Relaxed structures: Bi2Te2Se

Biaxial strain was applied to a sheet of Bi2Te2Se in its plane. Positive strain is tensile. Only the atoms relaxed in the strained cells.

A sheet of Bi2Te2Se, relaxed in LDA (GPAW):
5
Lattice="4.2182 0 0 -2.1091 3.6531 0 0 0 20.2158" pbc="T T F"
Te 0 2.435 6.529
Bi 2.109 1.218 8.282
Se 0 0 10.108
Bi 0 2.435 11.933
Te 2.109 1.218 13.687

A sheet of Bi2Te2Se, relaxed in PBE+rVV10L (VASP):
5
Lattice="4.3021 0 0 -2.1511 3.7258 0 0 0 20.2158" pbc="T T F"
Te 0 2.484 6.461
Bi 2.151 1.242 8.244
Se 0 0 10.108
Bi 0 2.484 11.972
Te 2.151 1.242 13.754

A sheet of Bi2Te2Se, relaxed in r2SCAN (VASP):
5
Lattice="4.3145 0 0 -2.1572 3.7364 0 0 0 20.2158" pbc="T T F"
Te 0 2.491 6.491
Bi 2.157 1.245 8.246
Se 0 0 10.108
Bi 0 2.491 11.97
Te 2.157 1.245 13.724

A sheet of Bi2Te2Se, relaxed in PBE+D3 (CP2K):
5
Lattice="4.3155 0 0 -2.1577 3.7373 0 0 0 20.2158" pbc="T T F"
Te 0 2.492 6.473
Bi 2.158 1.246 8.25
Se 0 0 10.108
Bi 0 2.492 11.966
Te 2.158 1.246 13.743

A sheet of Bi2Te2Se, -0.75% biaxial strain in its plane, relaxed in LDA (GPAW):
5
Lattice="4.1869 0 0 -2.0934 3.6259 0 0 0 20.2158" pbc="T T F"
Te 0 2.417 6.5
Bi 2.093 1.209 8.267
Se 0 0 10.108
Bi 0 2.417 11.948
Te 2.093 1.209 13.716

A sheet of Bi2Te2Se, -0.75% biaxial strain in its plane, relaxed in PBE+rVV10L (VASP):
5
Lattice="4.27 0 0 -2.135 3.698 0 0 0 20.2158" pbc="T T F"
Te 0 2.465 6.432
Bi 2.135 1.233 8.229
Se 0 0 10.108
Bi 0 2.465 11.986
Te 2.135 1.233 13.784

A sheet of Bi2Te2Se, -0.75% biaxial strain in its plane, relaxed in r2SCAN (VASP):
5
Lattice="4.2824 0 0 -2.1412 3.7087 0 0 0 20.2158" pbc="T T F"
Te 0 2.472 6.463
Bi 2.141 1.236 8.232
Se 0 0 10.108
Bi 0 2.472 11.983
Te 2.141 1.236 13.753

A sheet of Bi2Te2Se, -0.75% biaxial strain in its plane, relaxed in PBE+D3 (CP2K):
5
Lattice="4.2831 0 0 -2.1416 3.7093 0 0 0 20.2158" pbc="T T F"
Te 0 2.473 6.445
Bi 2.142 1.236 8.236
Se 0 0 10.108
Bi 0 2.473 11.98
Te 2.142 1.236 13.771

A sheet of Bi2Te2Se, +0.75% biaxial strain in its plane, relaxed in LDA (GPAW):
5
Lattice="4.2501 0 0 -2.1251 3.6807 0 0 0 20.2158" pbc="T T F"
Te 0 2.454 6.559
Bi 2.125 1.227 8.298
Se 0 0 10.108
Bi 0 2.454 11.918
Te 2.125 1.227 13.657

A sheet of Bi2Te2Se, +0.75% biaxial strain in its plane, relaxed in PBE+rVV10L (VASP):
5
Lattice="4.3346 0 0 -2.1673 3.7538 0 0 0 20.2158" pbc="T T F"
Te 0 2.503 6.491
Bi 2.167 1.251 8.258
Se 0 0 10.108
Bi 0 2.503 11.958
Te 2.167 1.251 13.725

A sheet of Bi2Te2Se, +0.75% biaxial strain in its plane, relaxed in r2SCAN (VASP):
5
Lattice="4.3471 0 0 -2.1736 3.7647 0 0 0 20.2158" pbc="T T F"
Te 0 2.51 6.52
Bi 2.174 1.255 8.26
Se 0 0 10.108
Bi 0 2.51 11.956
Te 2.174 1.255 13.696

A sheet of Bi2Te2Se, +0.75% biaxial strain in its plane, relaxed in PBE+D3 (CP2K):
5
Lattice="4.3478 0 0 -2.1739 3.7653 0 0 0 20.2158" pbc="T T F"
Te 0 2.51 6.501
Bi 2.174 1.255 8.264
Se 0 0 10.108
Bi 0 2.51 11.952
Te 2.174 1.255 13.715

A sheet of Bi2Te2Se, +1.5% biaxial strain in its plane, relaxed in LDA (GPAW):
5
Lattice="4.2818 0 0 -2.1409 3.7081 0 0 0 20.2158" pbc="T T F"
Te 0 2.472 6.589
Bi 2.141 1.236 8.313
Se 0 0 10.108
Bi 0 2.472 11.903
Te 2.141 1.236 13.627

A sheet of Bi2Te2Se, +1.5% biaxial strain in its plane, relaxed in PBE+rVV10L (VASP):
5
Lattice="4.3668 0 0 -2.1834 3.7818 0 0 0 20.2158" pbc="T T F"
Te 0 2.521 6.52
Bi 2.183 1.261 8.273
Se 0 0 10.108
Bi 0 2.521 11.943
Te 2.183 1.261 13.695

A sheet of Bi2Te2Se, +1.5% biaxial strain in its plane, relaxed in r2SCAN (VASP):
5
Lattice="4.3795 0 0 -2.1897 3.7927 0 0 0 20.2158" pbc="T T F"
Te 0 2.528 6.55
Bi 2.19 1.264 8.275
Se 0 0 10.108
Bi 0 2.528 11.941
Te 2.19 1.264 13.666

A sheet of Bi2Te2Se, +1.5% biaxial strain in its plane, relaxed in PBE+D3 (CP2K):
5
Lattice="4.3802 0 0 -2.1901 3.7934 0 0 0 20.2158" pbc="T T F"
Te 0 2.529 6.529
Bi 2.19 1.264 8.277
Se 0 0 10.108
Bi 0 2.529 11.938
Te 2.19 1.264 13.687
